Relaxed structures: GaAlSe3

One point defect at a time was put into a sheet of GaAlSe3: Ga vacancy; Al-on-Ga antisite. The perfect cell has 30 atoms. Its lattice was held, and the atoms relaxed.

A sheet of GaAlSe3, relaxed in r2SCAN (VASP):
30
Lattice="4.6881 7.097 0 -7.7427 3.5208 0 0 0 21.623" pbc="T T F"
Se -1.836 1.388 6.47
Se -2.854 4.927 6.47
Se -3.872 8.466 6.47
Ga -1.65 3.358 7.676
Ga -2.668 6.897 7.676
Ga 4.056 6.915 7.676
Se -6.082 3.998 8.186
Se 0.642 4.017 8.186
Se -0.376 7.556 8.186
Al -5.149 2.351 9.774
Al -6.167 5.89 9.774
Al 0.557 5.909 9.774
Se -2.789 3.03 10.029
Se -3.807 6.569 10.029
Se 2.918 6.588 10.029
Se -5.972 4.03 11.594
Se 0.752 4.049 11.594
Se -0.266 7.588 11.594
Al -3.612 4.709 11.849
Al 3.113 4.728 11.849
Al 2.095 8.267 11.849
Se -2.678 3.062 13.437
Se -3.697 6.601 13.437
Se 3.028 6.619 13.437
Ga -7.111 3.703 13.947
Ga -0.386 3.721 13.947
Ga -1.405 7.26 13.947
Se 0.818 2.151 15.153
Se -0.2 5.691 15.153
Se -1.218 9.23 15.153

A sheet of GaAlSe3, relaxed in HSE06 (VASP):
30
Lattice="4.714 7.101 0 -7.7668 3.5105 0 0 0 21.623" pbc="T T F"
Se -1.845 1.384 6.465
Se -2.862 4.921 6.465
Se -3.88 8.459 6.465
Ga -1.648 3.356 7.666
Ga -2.666 6.893 7.666
Ga 4.083 6.92 7.666
Se -6.115 3.986 8.208
Se 0.634 4.012 8.208
Se -0.384 7.549 8.208
Al -5.171 2.342 9.79
Al -6.188 5.88 9.79
Al 0.561 5.906 9.79
Se -2.814 3.02 10.019
Se -3.832 6.558 10.019
Se 2.917 6.584 10.019
Se -5.97 4.027 11.604
Se 0.779 4.054 11.604
Se -0.239 7.591 11.604
Al -3.614 4.705 11.833
Al 3.135 4.732 11.833
Al 2.118 8.269 11.833
Se -2.669 3.062 13.415
Se -3.687 6.599 13.415
Se 3.062 6.626 13.415
Ga -7.136 3.692 13.957
Ga -0.387 3.719 13.957
Ga -1.404 7.256 13.957
Se 0.827 2.153 15.158
Se -0.191 5.69 15.158
Se -1.208 9.227 15.158

A neutral Ga vacancy in a sheet of GaAlSe3, 30-atom cell, spin-polarized, relaxed in r2SCAN (VASP):
29
Lattice="4.6881 7.097 0 -7.7427 3.5208 0 0 0 21.623" pbc="T T F"
Se -1.993 5.175 6.226
Se -1.391 1.582 6.468
Se -3.392 8.539 6.468
Ga -7.503 3.59 6.982
Se -5.194 4.254 7.176
Ga -1.141 3.587 7.698
Ga -2.115 6.973 7.698
Se 1.063 4.295 8.462
Se 0.129 7.544 8.462
Al -4.598 2.758 9.043
Al -5.484 5.838 9.043
Se -2.367 3.101 9.838
Se -3.411 6.733 9.838
Al 0.737 5.96 10.464
Se -5.903 4.05 10.673
Al -3.627 4.705 11.28
Se 2.973 6.604 11.296
Se 0.701 3.937 11.936
Se -0.369 7.655 11.936
Al 2.781 4.928 13.088
Al 1.92 7.921 13.088
Se -3.205 3.205 13.286
Se -4.067 6.2 13.286
Ga -0.852 3.529 13.68
Ga -1.901 7.175 13.68
Se -0.723 1.316 14.582
Se -2.968 9.118 14.582
Se 1.536 6.19 14.954
Se -0.747 5.533 15.186

A neutral Ga vacancy in a sheet of GaAlSe3, 30-atom cell, spin-polarized, relaxed in PBEsol (GPAW) (doubtful):
29
Lattice="4.6052 7.0633 0 -7.6546 3.5364 0 0 0 21.623" pbc="T T F"
Se -2.1 5.134 6.302
Se -1.449 1.543 6.56
Se -3.457 8.523 6.56
Ga -7.418 3.604 7.126
Se -5.085 4.276 7.225
Ga -1.179 3.558 7.781
Ga -2.158 6.959 7.781
Se 1.066 4.298 8.391
Se 0.138 7.525 8.391
Al -4.562 2.753 9.108
Al -5.451 5.843 9.108
Se -2.332 3.08 9.957
Se -3.388 6.752 9.957
Al 0.727 5.948 10.366
Se -5.905 4.04 10.72
Se 2.963 6.591 11.177
Al -3.616 4.698 11.356
Se 0.69 3.919 11.827
Se -0.382 7.646 11.827
Al 2.754 4.912 12.978
Al 1.894 7.903 12.978
Se -3.212 3.211 13.374
Se -4.064 6.173 13.374
Ga -0.822 3.549 13.643
Ga -1.86 7.156 13.643
Se -0.662 1.276 14.433
Se -2.932 9.167 14.433
Se 1.57 6.19 14.863
Se -0.711 5.534 15.155

A neutral Al-on-Ga antisite in a sheet of GaAlSe3, 30-atom cell, relaxed in r2SCAN (VASP):
30
Lattice="4.6881 7.097 0 -7.7427 3.5208 0 0 0 21.623" pbc="T T F"
Se -1.835 1.386 6.467
Se -2.869 4.923 6.474
Se -3.872 8.468 6.467
Ga -1.657 3.355 7.675
Ga -2.676 6.895 7.675
Ga 4.044 6.912 7.685
Se -6.096 3.994 8.217
Se 0.636 4.017 8.178
Se -0.382 7.553 8.178
Al 1.565 2.385 9.78
Al 0.554 5.908 9.766
Al -0.462 9.429 9.78
Se -2.795 3.032 10.033
Se -3.812 6.564 10.033
Se 2.91 6.585 10.019
Se -5.97 4.031 11.621
Se 0.754 4.054 11.592
Se -0.262 7.584 11.592
Al 3.118 4.725 11.847
Al 2.098 8.272 11.847
Al -3.605 4.711 11.865
Se -2.677 3.06 13.443
Se -3.696 6.603 13.443
Se 3.072 6.632 13.414
Al -7.076 3.713 13.894
Ga -0.383 3.711 13.963
Ga -1.407 7.27 13.963
Se 0.816 2.125 15.144
Se -0.188 5.694 15.145
Se -1.234 9.251 15.144

A neutral Al-on-Ga antisite in a sheet of GaAlSe3, 30-atom cell, relaxed in PBEsol (GPAW):
30
Lattice="4.6052 7.0633 0 -7.6546 3.5364 0 0 0 21.623" pbc="T T F"
Se -1.847 1.381 6.502
Se -2.873 4.912 6.506
Se -3.88 8.448 6.502
Ga -1.625 3.359 7.723
Ga -2.641 6.891 7.723
Ga 3.995 6.888 7.728
Se 0.696 4.027 8.126
Se -0.32 7.558 8.126
Se -5.946 4.028 8.154
Al 0.549 5.896 9.743
Al -5.072 2.353 9.755
Al -6.096 5.911 9.755
Se -2.715 3.049 10.08
Se -3.729 6.574 10.08
Se 2.906 6.575 10.068
Se 0.679 4.026 11.548
Se -0.335 7.55 11.548
Se -5.962 4.023 11.566
Al -3.596 4.704 11.889
Al 3.044 4.698 11.872
Al 2.026 8.237 11.872
Se -2.734 3.037 13.497
Se -3.752 6.575 13.497
Se 2.932 6.582 13.472
Al -7.024 3.718 13.861
Ga -0.41 3.698 13.91
Ga -1.432 7.249 13.91
Se 0.828 2.123 15.108
Se -0.186 5.685 15.116
Se -1.22 9.242 15.108

A neutral Al-on-Ga antisite in a sheet of GaAlSe3, 30-atom cell, relaxed in HSE06 (VASP):
30
Lattice="4.714 7.101 0 -7.7668 3.5105 0 0 0 21.623" pbc="T T F"
Se -1.839 1.384 6.468
Se -2.875 4.918 6.475
Se -3.875 8.461 6.468
Ga -1.651 3.356 7.669
Ga -2.668 6.892 7.669
Ga 4.079 6.918 7.677
Se -6.121 3.984 8.237
Se 0.634 4.015 8.197
Se -0.382 7.547 8.197
Al 1.571 2.388 9.794
Al 0.562 5.907 9.781
Al -0.453 9.424 9.794
Se -2.817 3.023 10.027
Se -3.833 6.554 10.027
Se 2.914 6.583 10.013
Se -5.973 4.027 11.625
Se 0.778 4.058 11.599
Se -0.238 7.587 11.599
Al 3.137 4.73 11.835
Al 2.118 8.272 11.835
Al -3.612 4.706 11.853
Se -2.676 3.058 13.425
Se -3.695 6.599 13.425
Se 3.1 6.637 13.398
Al -7.102 3.702 13.891
Ga -0.39 3.705 13.971
Ga -1.414 7.265 13.971
Se 0.82 2.121 15.142
Se -0.179 5.693 15.141
Se -1.231 9.251 15.142
